Relaxed structures: BaThP2O8

In BaThP2O8, one P atom in 8 was replaced by Ge, As or Sn. All runs used one cell of 48 atoms, in which the atoms and the lattice relaxed.

Ge substituting for P in BaThP2O8 (C2/c), 1 in 8, spin-polarized, relaxed in HSE06:
48
Lattice="-6.4225 2.7577 -0.0026 6.413 8.2507 -0.0659 -4.4539 -2.6895 -9.3817" pbc="T T T"
Ba -1.263 1.468 -9.388
O -6.076 1.247 -9.069
O 0.13 4.021 -9.095
O -5.058 -1.76 -8.709
O -4.995 3.821 -8.577
Ge -3.317 -1.247 -8.38
P -3.531 4.254 -8.407
O -3.379 0.315 -7.681
O -3.435 5.632 -7.75
O -2.889 3.165 -7.527
O -2.872 8.428 -7.45
Th 1.488 4.527 -7.074
Th -4.922 1.828 -7.045
O -0.557 5.88 -6.678
O -6.994 3.115 -6.601
O -6.444 0.122 -6.392
O -0.048 2.85 -6.413
P 0.063 6.992 -5.804
P -6.38 4.236 -5.735
O 1.538 6.564 -5.669
O -4.912 3.813 -5.536
O -3.76 6.767 -5.077
O -3.803 1.257 -4.986
Ba -2.231 9.626 -4.766
Ba -2.219 4.137 -4.732
O -0.689 1.576 -4.383
O -0.641 7.06 -4.436
O 0.461 4.518 -3.926
O -5.998 1.764 -3.804
P 1.924 4.078 -3.728
P -4.535 1.31 -3.64
O -4.412 5.449 -3.094
O 1.959 8.175 -3.055
O 2.537 5.187 -2.841
O -3.92 2.393 -2.727
Th -5.916 3.79 -2.37
Th 0.47 6.475 -2.389
O 4.792 7.928 -1.962
O -1.562 5.184 -1.912
O -1.039 2.69 -1.746
O -0.945 8.248 -1.696
P -0.935 4.055 -1.055
P -1.058 9.618 -1.025
O 0.538 4.481 -0.913
O 0.361 10.176 -0.652
O -4.556 4.274 -0.556
O 1.633 7.045 -0.388
Ba 3.1 9.623 -0.097

Ge substituting for P in BaThP2O8 (C2/c), 1 in 8, spin-polarized, relaxed in PBEsol:
48
Lattice="-6.3397 2.7513 -0.0156 6.3277 8.2254 -0.0393 -4.4193 -2.6918 -9.3254" pbc="T T T"
Ba -7.629 -1.277 -9.307
Ba -1.277 1.412 -9.313
O -6.072 1.248 -8.986
O 0.052 3.965 -9.003
O -5.02 -1.814 -8.652
O -4.964 3.815 -8.539
P -3.486 4.243 -8.362
Ge -3.321 -1.259 -8.323
O -3.376 5.623 -7.688
O -3.328 0.326 -7.632
O -2.845 3.137 -7.479
O -2.813 8.392 -7.368
Th -4.874 1.831 -6.997
Th 1.451 4.518 -7.032
O -6.948 3.097 -6.56
O -0.599 5.852 -6.622
O -6.395 0.138 -6.354
O -0.1 2.86 -6.362
P -6.333 4.233 -5.691
P 0.029 6.97 -5.741
O 1.515 6.543 -5.597
O -4.85 3.817 -5.496
O -3.677 6.736 -5.069
O -3.708 1.274 -4.979
Ba -2.216 9.595 -4.755
Ba -2.205 4.143 -4.722
O -0.691 7.036 -4.37
O -0.728 1.579 -4.317
O 0.436 4.496 -3.908
O -5.94 1.758 -3.811
P 1.911 4.055 -3.703
P -4.465 1.306 -3.633
O -4.341 5.412 -3.074
O 1.947 8.123 -3.048
O 2.526 5.172 -2.807
O -3.86 2.386 -2.691
Th 0.47 6.446 -2.368
Th -5.853 3.773 -2.35
O -1.57 5.178 -1.904
O 4.698 7.919 -1.922
O -1.063 2.664 -1.714
O -0.975 8.204 -1.705
P -0.947 4.044 -1.034
P -1.094 9.571 -1.01
O 0.54 4.459 -0.884
O -4.471 4.253 -0.57
O 0.367 10.077 -0.635
O 1.65 7.041 -0.406

Ge substituting for P in BaThP2O8 (C2/c), 1 in 8, spin-polarized, relaxed in r2SCAN:
48
Lattice="-6.4145 2.7617 0.0066 6.4022 8.2557 -0.0717 -4.4348 -2.6929 -9.3053" pbc="T T T"
Ba -1.302 6.953 -9.367
Ba -1.25 1.444 -9.318
O -6.09 1.251 -8.995
O 0.1 4.015 -9.032
O -5.014 -1.787 -8.663
O -4.968 3.841 -8.525
Ge -3.299 -1.26 -8.301
P -3.499 4.261 -8.332
O -3.397 5.631 -7.655
O -3.356 0.307 -7.603
O -2.867 3.158 -7.453
O -2.84 8.432 -7.354
Th -4.907 1.825 -6.983
Th 1.497 4.526 -7.026
O -6.99 3.116 -6.561
O -0.562 5.882 -6.644
O -6.443 0.122 -6.354
O -0.064 2.852 -6.386
P 0.051 6.997 -5.764
P -6.387 4.244 -5.689
O 1.53 6.578 -5.603
O -4.914 3.834 -5.468
O -3.711 6.773 -5.027
O -3.756 1.264 -4.941
Ba -2.214 4.154 -4.7
Ba -2.225 9.645 -4.729
O -0.716 1.577 -4.351
O -0.67 7.065 -4.401
O 0.481 4.51 -3.917
O -5.975 1.757 -3.789
P 1.949 4.082 -3.694
P -4.507 1.315 -3.602
O -4.381 5.46 -3.038
O 1.977 8.183 -3.021
O 2.551 5.196 -2.8
O -3.905 2.404 -2.683
Th 0.477 6.487 -2.372
Th -5.904 3.806 -2.342
O 4.777 7.943 -1.966
O -1.571 5.193 -1.915
O -1.061 2.694 -1.75
O -0.968 8.258 -1.707
P -0.953 4.058 -1.055
P -1.093 9.62 -1.023
O 0.525 4.471 -0.892
O 0.347 10.143 -0.626
O -4.521 4.265 -0.537
O 1.657 7.06 -0.386

Ge substituting for P in BaThP2O8 (C2/c), 1 in 8, spin-polarized, relaxed in r2SCAN+D3(BJ)-ATM:
48
Lattice="-6.3913 2.7582 0.0065 6.3736 8.2323 -0.0721 -4.4163 -2.6834 -9.262" pbc="T T T"
Ba -1.244 1.443 -9.279
Ba -1.3 6.937 -9.327
O -6.081 1.247 -8.952
O 0.086 4.009 -8.988
O -4.991 -1.771 -8.63
O -4.949 3.837 -8.493
Ge -3.275 -1.254 -8.26
P -3.48 4.254 -8.292
O -3.336 0.312 -7.563
O -3.38 5.623 -7.615
O -2.853 3.152 -7.411
O -2.829 8.412 -7.313
Th -4.89 1.823 -6.95
Th 1.486 4.515 -6.991
O -0.572 5.863 -6.615
O -6.972 3.107 -6.537
O -0.077 2.845 -6.363
O -6.43 0.126 -6.329
P -6.376 4.236 -5.665
P 0.036 6.981 -5.737
O 1.516 6.567 -5.571
O -4.902 3.832 -5.436
O -3.682 6.761 -5.005
O -3.726 1.264 -4.92
Ba -2.209 4.142 -4.673
Ba -2.222 9.626 -4.709
O -0.686 7.048 -4.376
O -0.733 1.57 -4.33
O 0.483 4.494 -3.907
O -5.949 1.751 -3.777
P 1.951 4.071 -3.676
P -4.48 1.315 -3.584
O -4.355 5.449 -3.019
O 1.976 8.162 -3.001
O 2.547 5.186 -2.781
O -3.882 2.407 -2.668
Th 0.472 6.471 -2.361
Th -5.883 3.801 -2.331
O 4.751 7.923 -1.965
O -1.574 5.183 -1.911
O -1.071 2.685 -1.752
O -0.976 8.235 -1.702
P -0.961 4.046 -1.053
P -1.099 9.597 -1.02
O 0.518 4.453 -0.885
O 0.341 10.115 -0.621
O -4.491 4.257 -0.537
O 1.662 7.043 -0.385

As substituting for P in BaThP2O8 (C2/c), 1 in 8, relaxed in PBEsol:
48
Lattice="-6.3081 2.7389 -0.0279 6.2921 8.1792 0.0231 -4.4322 -2.7188 -9.4499" pbc="T T T"
O -6.072 1.205 -9.078
O 0.197 3.916 -9.072
O -5.077 -1.741 -8.579
O -4.995 3.765 -8.611
As -3.453 -1.263 -8.44
P -3.515 4.199 -8.443
O -3.305 0.274 -7.756
O -3.412 5.596 -7.8
O -2.886 3.097 -7.545
O -2.827 8.404 -7.483
Th -4.925 1.804 -7.075
Th 1.361 4.478 -7.046
O -6.964 3.048 -6.61
O -0.665 5.771 -6.562
O -6.424 0.116 -6.4
O -0.18 2.828 -6.391
P -6.36 4.186 -5.74
P -0.02 6.907 -5.716
O -4.87 3.79 -5.565
O 1.468 6.487 -5.575
O -3.71 1.213 -5.107
O -3.699 6.682 -5.109
Ba -2.235 4.108 -4.733
Ba -2.231 9.517 -4.7
O -0.776 1.525 -4.345
O -0.726 6.99 -4.336
O -5.91 1.708 -3.901
O 0.397 4.432 -3.889
P -4.425 1.283 -3.737
P 1.879 4.011 -3.716
O -4.314 5.358 -3.093
O 1.98 8.075 -3.044
O -3.799 2.408 -2.862
O 2.502 5.133 -2.832
Th -5.838 3.695 -2.426
Th 0.456 6.41 -2.357
O -1.573 5.124 -1.884
O 4.717 7.851 -1.868
O -1.041 2.609 -1.662
O -1.048 8.088 -1.681
P -0.938 4.005 -1.006
P -0.951 9.479 -1.014
O 0.545 4.437 -0.866
O 0.525 9.923 -0.849
O -4.537 4.266 -0.517
O 1.648 6.98 -0.361
Ba 3.157 4.154 -0.005
Ba 3.127 9.529 -0.03

Sn substituting for P in BaThP2O8 (C2/c), 1 in 8, spin-polarized, relaxed in HSE06:
48
Lattice="-6.6792 3.0917 0.2053 6.1868 8.1482 -0.3601 -4.0854 -2.4779 -9.1022" pbc="T T T"
O 0.485 4.007 -9.167
Ba -1.446 7.331 -9.209
O -5.845 1.469 -8.962
O -5.009 4.144 -8.413
O -4.937 -1.569 -8.272
P -3.593 4.681 -8.138
Sn -3.022 -0.906 -7.883
O -3.636 6.076 -7.518
O -3.199 0.92 -7.411
O -2.952 3.656 -7.192
O -3.071 8.743 -7.078
Th 1.495 4.545 -7.014
Th -4.917 2.183 -6.853
O -0.564 5.906 -6.682
O -0.024 2.751 -6.521
O -7.107 3.33 -6.46
O -6.282 0.256 -6.351
P 0.058 7.095 -5.92
O 1.556 6.734 -5.806
P -6.567 4.492 -5.582
O -5.088 4.15 -5.342
O -3.986 7.255 -4.79
O -3.862 1.644 -4.731
O -0.635 1.5 -4.451
Ba -2.168 3.964 -4.547
O -0.609 7.26 -4.541
Ba -2.389 9.56 -4.497
O 0.429 4.653 -4.037
P 1.869 4.226 -3.7
O -6.056 2.075 -3.574
P -4.584 1.664 -3.381
O 1.714 8.461 -3.026
O 2.412 5.377 -2.81
O -4.737 5.972 -2.794
O -4.004 2.802 -2.502
Th 0.309 6.663 -2.418
O 4.734 7.76 -2.288
Th -6.064 4.139 -2.176
O -1.651 5.201 -2.096
O -0.959 2.756 -1.886
O -1.201 8.434 -1.875
P -1.006 4.121 -1.186
P -1.318 9.797 -1.159
O 0.414 4.672 -0.966
O 0.065 10.4 -0.812
O 1.295 7.288 -0.352
O -4.86 4.745 -0.34
Ba 3.018 4.199 -0.181

Sn substituting for P in BaThP2O8 (C2/c), 1 in 8, spin-polarized, relaxed in PBEsol:
48
Lattice="-6.5387 3.0554 0.1367 6.1171 8.1952 -0.2726 -4.125 -2.524 -9.0686" pbc="T T T"
O 0.237 3.902 -9.052
O -5.888 1.479 -8.865
Ba -7.548 -0.831 -8.812
O -4.957 4.122 -8.402
O -4.94 -1.777 -8.348
P -3.524 4.647 -8.117
Sn -3.155 -0.97 -7.84
O -3.553 6.053 -7.497
O -3.191 0.894 -7.427
O -2.895 3.618 -7.153
O -2.979 8.678 -7.071
Th 1.415 4.54 -6.993
Th -4.866 2.189 -6.804
O -0.595 5.958 -6.638
O -0.095 2.801 -6.41
O -7.021 3.32 -6.421
O -6.225 0.278 -6.314
P 0.053 7.13 -5.843
O 1.562 6.757 -5.746
P -6.488 4.498 -5.542
O -4.995 4.161 -5.289
O -3.881 7.178 -4.845
O -3.744 1.665 -4.743
Ba -2.19 4.032 -4.505
O -0.627 7.253 -4.456
Ba -2.325 9.531 -4.523
O -0.712 1.54 -4.337
O 0.394 4.666 -4
P 1.839 4.201 -3.677
O -5.988 2.05 -3.624
P -4.507 1.637 -3.402
O 1.719 8.445 -3.013
O 2.42 5.353 -2.784
O -4.646 5.907 -2.817
O -3.957 2.758 -2.465
Th 0.358 6.655 -2.373
Th -6.017 4.102 -2.185
O 4.576 7.78 -2.205
O -1.657 5.262 -2.035
O -1.152 8.424 -1.867
O -1.015 2.775 -1.835
P -1.01 4.155 -1.139
P -1.376 9.768 -1.128
O 0.441 4.665 -0.941
O 0.022 10.378 -0.697
O -4.75 4.658 -0.405
O 1.405 7.304 -0.372
Ba -3.512 7.099 -0.082

Sn substituting for P in BaThP2O8 (C2/c), 1 in 8, spin-polarized, relaxed in r2SCAN:
48
Lattice="-6.4595 2.9126 0.0165 6.2496 8.2597 -0.154 -4.334 -2.5933 -9.2974" pbc="T T T"
O -6.05 1.407 -9.058
O 0.159 4.03 -9.095
O -5.025 4.022 -8.601
O -5.054 -1.757 -8.521
P -3.576 4.491 -8.373
Sn -3.158 -1.1 -8.154
O -3.282 0.734 -7.662
O -3.534 5.885 -7.745
O -2.931 3.448 -7.446
O -2.916 8.525 -7.263
Th -4.943 2.032 -7.006
Th 1.405 4.547 -7.011
O -0.639 5.937 -6.657
O -7.067 3.222 -6.559
O -6.358 0.19 -6.423
O -0.174 2.827 -6.442
P 0.001 7.099 -5.862
P -6.504 4.387 -5.703
O 1.497 6.703 -5.742
O -5.012 4.033 -5.485
O -3.795 1.448 -4.966
O -3.766 7.007 -5.026
Ba -2.271 4.196 -4.715
Ba -2.316 9.66 -4.632
O -0.674 7.21 -4.476
O -0.768 1.565 -4.367
O 0.437 4.605 -4.041
O -5.988 1.892 -3.778
P 1.886 4.164 -3.736
P -4.511 1.462 -3.612
O -4.506 5.706 -3.056
O 1.844 8.338 -3.098
O 2.456 5.295 -2.833
O -3.909 2.567 -2.706
Th -5.926 3.969 -2.361
Th 0.369 6.596 -2.42
O -1.636 5.203 -2.028
O 4.65 7.912 -2.018
O -1.039 2.715 -1.761
O -1.056 8.4 -1.801
P -1.001 4.112 -1.119
P -1.19 9.757 -1.085
O 0.458 4.594 -0.967
O 0.222 10.339 -0.724
O -4.576 4.506 -0.625
O 1.518 7.182 -0.422
Ba 2.947 9.697 -0.18
Ba 3.081 4.245 -0.086

Sn substituting for P in BaThP2O8 (C2/c), 1 in 8, spin-polarized, relaxed in r2SCAN+D3(BJ)-ATM:
48
Lattice="-6.408 2.8824 -0.0066 6.2371 8.257 -0.1262 -4.3503 -2.6047 -9.293" pbc="T T T"
O 0.113 4.025 -9.056
O -6.059 1.394 -9.035
O -5.006 3.998 -8.598
O -5.052 -1.774 -8.528
P -3.553 4.456 -8.373
Sn -3.157 -1.121 -8.157
O -3.274 0.712 -7.671
O -3.501 5.849 -7.748
O -2.913 3.413 -7.443
O -2.88 8.473 -7.261
Th -4.927 2.01 -7
Th 1.386 4.538 -6.99
O -7.045 3.199 -6.553
O -0.65 5.933 -6.64
O -6.352 0.188 -6.408
O -0.197 2.833 -6.412
P -0.009 7.088 -5.836
P -6.48 4.363 -5.699
O 1.486 6.689 -5.718
O -4.989 4.007 -5.479
O -3.763 1.406 -4.981
O -3.719 6.955 -5.042
Ba -2.267 4.205 -4.717
Ba -2.292 9.649 -4.636
O -0.685 7.186 -4.45
O -0.795 1.571 -4.341
O 0.436 4.589 -4.028
O -5.955 1.862 -3.795
P 1.886 4.147 -3.728
P -4.479 1.429 -3.628
O -4.453 5.66 -3.07
O 1.86 8.303 -3.087
O 2.46 5.276 -2.827
O -3.875 2.533 -2.725
Th -5.887 3.935 -2.379
Th 0.378 6.572 -2.41
O -1.633 5.199 -2.007
O 4.626 7.917 -1.983
O -1.041 8.373 -1.788
O -1.052 2.705 -1.743
P -1.001 4.101 -1.104
P -1.169 9.729 -1.074
O 0.463 4.57 -0.963
O -4.517 4.456 -0.658
O 0.247 10.301 -0.712
O 1.553 7.149 -0.428
Ba 2.964 9.67 -0.177
Ba 3.086 4.232 -0.093
